Relaxed structures: HfZr2TiS8

In HfZr2TiS8, every Ti atom was replaced by V, Ge or Nb. Each began in the structure of HfZr2TiS8, and the atoms and the lattice relaxed within its symmetry.

HfZr2TiS8 (C222), relaxed in MS1 (VASP):
{"group": "C222", "cell": {"a": 7.07, "b": 11.39, "c": 7.071}, "sites": [["Hf", "2a", 0, 0, 0], ["S", "4g", 0, 0.2195, 0], ["S", "4h", 0, 0.2891, 0.5], ["S", "8l", 0.2472, 0.4742, 0.7456], ["Ti", "2c", 0, 0.5, 0.5], ["Zr", "4k", 0.25, 0.25, 0.7493]]}

HfZr2VS8 (C222), spin-polarized, unstable to distortion according to a learned potential, relaxed in MS1 (VASP):
{"group": "C222", "cell": {"a": 7.081, "b": 11.298, "c": 7.066}, "sites": [["Hf", "2a", 0, 0, 0], ["S", "4g", 0, 0.222, 0], ["S", "4h", 0, 0.2941, 0.5], ["S", "8l", 0.2484, 0.474, 0.7445], ["V", "2c", 0, 0.5, 0.5], ["Zr", "4k", 0.25, 0.25, 0.7528]]}

HfZr2VS8 (C222), spin-polarized, unstable to distortion according to a learned potential, relaxed in WC (SIESTA):
{"group": "C222", "cell": {"a": 7.018, "b": 10.417, "c": 7.021}, "sites": [["Hf", "2a", 0, 0, 0], ["S", "4g", 0, 0.2404, 0], ["S", "4h", 0, 0.2738, 0.5], ["S", "8l", 0.2458, 0.4929, 0.7441], ["V", "2c", 0, 0.5, 0.5], ["Zr", "4k", 0.25, 0.25, 0.7489]]}

HfZr2GeS8 (C222), unstable to distortion according to a learned potential, relaxed in PBEsol (VASP):
{"group": "C222", "cell": {"a": 7.05, "b": 11.37, "c": 7.005}, "sites": [["Ge", "2c", 0, 0.5, 0.5], ["Hf", "2a", 0, 0, 0], ["S", "4g", 0, 0.2196, 0], ["S", "4h", 0, 0.2986, 0.5], ["S", "8l", 0.2464, 0.0294, 0.7422], ["Zr", "4k", 0.25, 0.25, 0.7547]]}

HfZr2GeS8 (C222), unstable to distortion according to a learned potential, relaxed in MS1 (VASP):
{"group": "C222", "cell": {"a": 7.068, "b": 11.797, "c": 7.047}, "sites": [["Ge", "2c", 0, 0.5, 0.5], ["Hf", "2a", 0, 0, 0], ["S", "4g", 0, 0.2122, 0], ["S", "4h", 0, 0.3057, 0.5], ["S", "8l", 0.248, 0.0355, 0.7437], ["Zr", "4k", 0.25, 0.25, 0.7538]]}

HfZr2GeS8 (C222), unstable to distortion according to a learned potential, relaxed in WC (SIESTA):
{"group": "C222", "cell": {"a": 7.125, "b": 11.191, "c": 7.056}, "sites": [["Ge", "2c", 0, 0.5, 0.5], ["Hf", "2a", 0, 0, 0], ["S", "4g", 0, 0.224, 0], ["S", "4h", 0, 0.2922, 0.5], ["S", "8l", 0.2431, 0.0264, 0.743], ["Zr", "4k", 0.25, 0.25, 0.7558]]}

HfZr2NbS8 (C222), relaxed in PBEsol (VASP):
{"group": "C222", "cell": {"a": 7.055, "b": 10.299, "c": 7.05}, "sites": [["Hf", "2a", 0, 0, 0], ["Nb", "2c", 0, 0.5, 0.5], ["S", "4g", 0, 0.2428, 0], ["S", "4h", 0, 0.2619, 0.5], ["S", "8l", 0.2472, 0.4964, 0.7464], ["Zr", "4k", 0.25, 0.25, 0.7503]]}

HfZr2NbS8 (C222), relaxed in MS1 (VASP):
{"group": "C222", "cell": {"a": 7.116, "b": 11.004, "c": 7.117}, "sites": [["Hf", "2a", 0, 0, 0], ["Nb", "2c", 0, 0.5, 0.5], ["S", "4g", 0, 0.2279, 0], ["S", "4h", 0, 0.2772, 0.5], ["S", "8l", 0.2483, 0.4818, 0.7468], ["Zr", "4k", 0.25, 0.25, 0.7517]]}

HfZr2NbS8 (C222), relaxed in WC (SIESTA):
{"group": "C222", "cell": {"a": 7.071, "b": 10.247, "c": 7.066}, "sites": [["Hf", "2a", 0, 0, 0], ["Nb", "2c", 0, 0.5, 0.5], ["S", "4g", 0, 0.2445, 0], ["S", "4h", 0, 0.2597, 0.5], ["S", "8l", 0.2473, 0.498, 0.7467], ["Zr", "4k", 0.25, 0.25, 0.7502]]}
